Relaxed structures: CdZn2S3

Biaxial strain was applied to CdZn2S3 in the (0001) plane. Positive strain is tensile. Indices refer to the conventional cell of the ordered crystal (P3m1). The atoms and the rest of the lattice relaxed, so that the only stress is the imposed one.

CdZn2S3 (P3m1), -1.6% biaxial strain in the (0001) plane, relaxed in PBEsol (VASP):
{"group": "P3m1", "cell": {"a": 3.822, "c": 19.511}, "sites": [["Cd", "1a", 0, 0, 0.3249], ["Cd", "1a", 0, 0, 0.667], ["S", "1a", 0, 0, 0.1968], ["S", "1a", 0, 0, 0.5389], ["S", "1b", "1/3", "2/3", 0.0389], ["S", "1b", "1/3", "2/3", 0.7236], ["S", "1c", "2/3", "1/3", 0.3815], ["S", "1c", "2/3", "1/3", 0.8806], ["Zn", "1b", "1/3", "2/3", 0.1574], ["Zn", "1b", "1/3", "2/3", 0.8415], ["Zn", "1c", "2/3", "1/3", 0.4996], ["Zn", "1c", "2/3", "1/3", 0.9993]]}

CdZn2S3 (P3m1), -0.8% biaxial strain in the (0001) plane, relaxed in PBEsol (VASP):
{"group": "P3m1", "cell": {"a": 3.853, "c": 19.401}, "sites": [["Cd", "1a", 0, 0, 0.3255], ["Cd", "1a", 0, 0, 0.6676], ["S", "1a", 0, 0, 0.1965], ["S", "1a", 0, 0, 0.5385], ["S", "1b", "1/3", "2/3", 0.0385], ["S", "1b", "1/3", "2/3", 0.723], ["S", "1c", "2/3", "1/3", 0.381], ["S", "1c", "2/3", "1/3", 0.8801], ["Zn", "1b", "1/3", "2/3", 0.1579], ["Zn", "1b", "1/3", "2/3", 0.8418], ["Zn", "1c", "2/3", "1/3", 0.5], ["Zn", "1c", "2/3", "1/3", 0.9997]]}

CdZn2S3 (P3m1), +0.8% biaxial strain in the (0001) plane, relaxed in PBEsol (VASP):
{"group": "P3m1", "cell": {"a": 3.915, "c": 19.184}, "sites": [["Cd", "1a", 0, 0, 0.3268], ["Cd", "1a", 0, 0, 0.6688], ["S", "1a", 0, 0, 0.1959], ["S", "1a", 0, 0, 0.5378], ["S", "1b", "1/3", "2/3", 0.0377], ["S", "1b", "1/3", "2/3", 0.7219], ["S", "1c", "2/3", "1/3", 0.38], ["S", "1c", "2/3", "1/3", 0.879], ["Zn", "1b", "1/3", "2/3", 0.1587], ["Zn", "1b", "1/3", "2/3", 0.8423], ["Zn", "1c", "2/3", "1/3", 0.0003], ["Zn", "1c", "2/3", "1/3", 0.5007]]}

CdZn2S3 (P3m1), +1.6% biaxial strain in the (0001) plane, relaxed in PBEsol (VASP):
{"group": "P3m1", "cell": {"a": 3.946, "c": 19.077}, "sites": [["Cd", "1a", 0, 0, 0.3275], ["Cd", "1a", 0, 0, 0.6693], ["S", "1a", 0, 0, 0.1956], ["S", "1a", 0, 0, 0.5374], ["S", "1b", "1/3", "2/3", 0.0374], ["S", "1b", "1/3", "2/3", 0.7213], ["S", "1c", "2/3", "1/3", 0.3795], ["S", "1c", "2/3", "1/3", 0.8786], ["Zn", "1b", "1/3", "2/3", 0.1592], ["Zn", "1b", "1/3", "2/3", 0.8425], ["Zn", "1c", "2/3", "1/3", 0.0006], ["Zn", "1c", "2/3", "1/3", 0.501]]}

CdZn2S3 (P3m1), +1.6% biaxial strain in the (0001) plane, other dimensions held, relaxed in PBEsol (VASP):
{"group": "P3m1", "cell": {"a": 3.946, "c": 19.287}, "sites": [["Cd", "1a", 0, 0, 0.3273], ["Cd", "1a", 0, 0, 0.6691], ["S", "1a", 0, 0, 0.1961], ["S", "1a", 0, 0, 0.5379], ["S", "1b", "1/3", "2/3", 0.0377], ["S", "1b", "1/3", "2/3", 0.7216], ["S", "1c", "2/3", "1/3", 0.3798], ["S", "1c", "2/3", "1/3", 0.8789], ["Zn", "1b", "1/3", "2/3", 0.1587], ["Zn", "1b", "1/3", "2/3", 0.8421], ["Zn", "1c", "2/3", "1/3", 0.0002], ["Zn", "1c", "2/3", "1/3", 0.5006]]}
